Relaxed structures: MoRh2Co

One point defect at a time was put into MoRh2Co: Mo vacancy; Rh vacancy. The perfect cell has 32 atoms. Its lattice was held, and the atoms relaxed.

A neutral Mo vacancy in MoRh2Co (I4/mmm), 32-atom cell, spin-polarized, relaxed in r2SCAN:
{"group": "I4/mmm", "cell": {"a": 7.6, "c": 14.942}, "sites": [["Co", "4d", 0, 0.5, 0.25], ["Co", "4e", 0, 0, 0.2482], ["Co", "8h", 0.2498, 0.2498, 0.5], ["Mo", "2b", 0, 0, 0.5], ["Mo", "4c", 0, 0.5, 0], ["Mo", "8f", 0.25, 0.25, 0.25], ["Rh", "16n", 0, 0.2479, 0.1252], ["Rh", "16n", 0, 0.2485, 0.3749]]}

A neutral Mo vacancy in MoRh2Co (I4/mmm), 32-atom cell, spin-polarized, relaxed in PBEsol:
{"group": "I4/mmm", "cell": {"a": 7.52, "c": 14.881}, "sites": [["Co", "4d", 0, 0.5, 0.25], ["Co", "4e", 0, 0, 0.2482], ["Co", "8h", 0.2477, 0.2477, 0.5], ["Mo", "2b", 0, 0, 0.5], ["Mo", "4c", 0, 0.5, 0], ["Mo", "8f", 0.25, 0.25, 0.25], ["Rh", "16n", 0, 0.247, 0.1244], ["Rh", "16n", 0, 0.2493, 0.3747]]}

A neutral Rh vacancy in MoRh2Co (I4/mmm), 32-atom cell, spin-polarized, relaxed in r2SCAN:
{"group": "I-4m2", "cell": {"a": 7.6, "c": 14.942}, "sites": [["Co", "8i", 0, 0.244, 0.8772], ["Co", "8i", 0, 0.2487, 0.3745], ["Mo", "8i", 0, 0.2504, 0.1234], ["Mo", "8i", 0, 0.251, 0.6254], ["Rh", "2b", 0, 0, 0.5], ["Rh", "2c", 0, 0.5, 0.25], ["Rh", "2d", 0, 0.5, 0.75], ["Rh", "4e", 0, 0, 0.2492], ["Rh", "4f", 0, 0.5, 0.5006], ["Rh", "8g", 0.2466, 0.2466, 0], ["Rh", "8h", 0.2492, 0.2508, 0.75]]}

A neutral Rh vacancy in MoRh2Co (I4/mmm), 32-atom cell, spin-polarized, relaxed in PBEsol:
{"group": "I-4m2", "cell": {"a": 7.52, "c": 14.881}, "sites": [["Co", "8i", 0, 0.2501, 0.1246], ["Co", "8i", 0, 0.2519, 0.6253], ["Mo", "8i", 0, 0.2503, 0.3751], ["Mo", "8i", 0, 0.2539, 0.8726], ["Rh", "2a", 0, 0, 0], ["Rh", "2b", 0, 0, 0.5], ["Rh", "2c", 0, 0.5, 0.25], ["Rh", "4e", 0, 0, 0.2519], ["Rh", "4f", 0, 0.5, 0.5018], ["Rh", "8g", 0.2498, 0.2498, 0.5], ["Rh", "8h", 0.2459, 0.2541, 0.75]]}
